Relaxed structures: Ta2TiSiC4

In Ta2TiSiC4, every Ta atom was replaced by V or Nb. Each began in the structure of Ta2TiSiC4, and the atoms and the lattice relaxed within its symmetry.

Ta2TiSiC4 (P3m1), relaxed in vdW-DF3-opt1 (Quantum ESPRESSO):
{"group": "P3m1", "cell": {"a": 3.28, "c": 11.045}, "sites": [["C", "1a", 0, 0, 0.0128], ["C", "1a", 0, 0, 0.5003], ["C", "1b", "1/3", "2/3", 0.2379], ["C", "1c", "2/3", "1/3", 0.7541], ["Si", "1a", 0, 0, 0.1884], ["Ta", "1b", "1/3", "2/3", 0.4342], ["Ta", "1c", "2/3", "1/3", 0.9358], ["Ti", "1a", 0, 0, 0.6885]]}

V2TiSiC4 (P3m1), relaxed in r2SCAN (our DFT code):
{"group": "P3m1", "cell": {"a": 3.178, "c": 10.529}, "sites": [["C", "1a", 0, 0, 0.0065], ["C", "1a", 0, 0, 0.4888], ["C", "1b", "1/3", "2/3", 0.2422], ["C", "1c", "2/3", "1/3", 0.7628], ["Si", "1a", 0, 0, 0.1901], ["Ti", "1a", 0, 0, 0.6878], ["V", "1b", "1/3", "2/3", 0.4355], ["V", "1c", "2/3", "1/3", 0.9383]]}

V2TiSiC4 (P3m1), relaxed in PBEsol (our DFT code):
{"group": "P3m1", "cell": {"a": 3.163, "c": 10.475}, "sites": [["C", "1a", 0, 0, 0.006], ["C", "1a", 0, 0, 0.4894], ["C", "1b", "1/3", "2/3", 0.2432], ["C", "1c", "2/3", "1/3", 0.762], ["Si", "1a", 0, 0, 0.1906], ["Ti", "1a", 0, 0, 0.6876], ["V", "1b", "1/3", "2/3", 0.4355], ["V", "1c", "2/3", "1/3", 0.9378]]}

V2TiSiC4 (P3m1), relaxed in vdW-DF3-opt1 (Quantum ESPRESSO):
{"group": "P3m1", "cell": {"a": 3.171, "c": 10.513}, "sites": [["C", "1a", 0, 0, 0.006], ["C", "1a", 0, 0, 0.4895], ["C", "1b", "1/3", "2/3", 0.2432], ["C", "1c", "2/3", "1/3", 0.7619], ["Si", "1a", 0, 0, 0.1905], ["Ti", "1a", 0, 0, 0.6875], ["V", "1b", "1/3", "2/3", 0.4357], ["V", "1c", "2/3", "1/3", 0.9377]]}

V2TiSiC4 (P3m1), relaxed in HSE06 (our DFT code):
{"group": "P3m1", "cell": {"a": 3.164, "c": 10.463}, "sites": [["C", "1a", 0, 0, 0.0057], ["C", "1a", 0, 0, 0.4877], ["C", "1b", "1/3", "2/3", 0.2429], ["C", "1c", "2/3", "1/3", 0.7634], ["Si", "1a", 0, 0, 0.191], ["Ti", "1a", 0, 0, 0.6873], ["V", "1b", "1/3", "2/3", 0.4363], ["V", "1c", "2/3", "1/3", 0.9377]]}

Nb2TiSiC4 (P3m1), relaxed in r2SCAN (our DFT code):
{"group": "P3m1", "cell": {"a": 3.291, "c": 11.068}, "sites": [["C", "1a", 0, 0, 0.013], ["C", "1a", 0, 0, 0.5001], ["C", "1b", "1/3", "2/3", 0.2362], ["C", "1c", "2/3", "1/3", 0.7557], ["Nb", "1b", "1/3", "2/3", 0.4344], ["Nb", "1c", "2/3", "1/3", 0.9366], ["Si", "1a", 0, 0, 0.1875], ["Ti", "1a", 0, 0, 0.6886]]}

Nb2TiSiC4 (P3m1), relaxed in PBEsol (our DFT code):
{"group": "P3m1", "cell": {"a": 3.269, "c": 11.022}, "sites": [["C", "1a", 0, 0, 0.0131], ["C", "1a", 0, 0, 0.5008], ["C", "1b", "1/3", "2/3", 0.2368], ["C", "1c", "2/3", "1/3", 0.7545], ["Nb", "1b", "1/3", "2/3", 0.4339], ["Nb", "1c", "2/3", "1/3", 0.9359], ["Si", "1a", 0, 0, 0.1885], ["Ti", "1a", 0, 0, 0.6886]]}

Nb2TiSiC4 (P3m1), relaxed in vdW-DF3-opt1 (Quantum ESPRESSO):
{"group": "P3m1", "cell": {"a": 3.278, "c": 11.062}, "sites": [["C", "1a", 0, 0, 0.0131], ["C", "1a", 0, 0, 0.501], ["C", "1b", "1/3", "2/3", 0.2369], ["C", "1c", "2/3", "1/3", 0.7544], ["Nb", "1b", "1/3", "2/3", 0.4341], ["Nb", "1c", "2/3", "1/3", 0.9357], ["Si", "1a", 0, 0, 0.1883], ["Ti", "1a", 0, 0, 0.6885]]}

Nb2TiSiC4 (P3m1), relaxed in HSE06 (our DFT code):
{"group": "P3m1", "cell": {"a": 3.279, "c": 11.006}, "sites": [["C", "1a", 0, 0, 0.0126], ["C", "1a", 0, 0, 0.4991], ["C", "1b", "1/3", "2/3", 0.2368], ["C", "1c", "2/3", "1/3", 0.756], ["Nb", "1b", "1/3", "2/3", 0.4351], ["Nb", "1c", "2/3", "1/3", 0.9365], ["Si", "1a", 0, 0, 0.1881], ["Ti", "1a", 0, 0, 0.6878]]}

V2TiSiC4 (P3m1), held on the lattice of Ta2TiSiC4, relaxed in r2SCAN (our DFT code):
{"group": "P3m1", "cell": {"a": 3.29, "c": 11.04}, "sites": [["C", "1a", 0, 0, 0.0046], ["C", "1a", 0, 0, 0.489], ["C", "1b", "1/3", "2/3", 0.2421], ["C", "1c", "2/3", "1/3", 0.7643], ["Si", "1a", 0, 0, 0.1885], ["Ti", "1a", 0, 0, 0.6903], ["V", "1b", "1/3", "2/3", 0.4361], ["V", "1c", "2/3", "1/3", 0.937]]}

V2TiSiC4 (P3m1), held on the lattice of Ta2TiSiC4, relaxed in PBEsol (our DFT code):
{"group": "P3m1", "cell": {"a": 3.271, "c": 11.007}, "sites": [["C", "1a", 0, 0, 0.0041], ["C", "1a", 0, 0, 0.4898], ["C", "1b", "1/3", "2/3", 0.2433], ["C", "1c", "2/3", "1/3", 0.7635], ["Si", "1a", 0, 0, 0.1892], ["Ti", "1a", 0, 0, 0.6899], ["V", "1b", "1/3", "2/3", 0.4358], ["V", "1c", "2/3", "1/3", 0.9363]]}

V2TiSiC4 (P3m1), held on the lattice of Ta2TiSiC4, relaxed in vdW-DF3-opt1 (Quantum ESPRESSO):
{"group": "P3m1", "cell": {"a": 3.28, "c": 11.044}, "sites": [["C", "1a", 0, 0, 0.004], ["C", "1a", 0, 0, 0.49], ["C", "1b", "1/3", "2/3", 0.2434], ["C", "1c", "2/3", "1/3", 0.7634], ["Si", "1a", 0, 0, 0.1892], ["Ti", "1a", 0, 0, 0.6897], ["V", "1b", "1/3", "2/3", 0.4361], ["V", "1c", "2/3", "1/3", 0.9362]]}

V2TiSiC4 (P3m1), held on the lattice of Ta2TiSiC4, relaxed in HSE06 (our DFT code):
{"group": "P3m1", "cell": {"a": 3.284, "c": 10.999}, "sites": [["C", "1a", 0, 0, 0.0034], ["C", "1a", 0, 0, 0.4879], ["C", "1b", "1/3", "2/3", 0.2426], ["C", "1c", "2/3", "1/3", 0.7651], ["Si", "1a", 0, 0, 0.1896], ["Ti", "1a", 0, 0, 0.69], ["V", "1b", "1/3", "2/3", 0.4374], ["V", "1c", "2/3", "1/3", 0.9361]]}
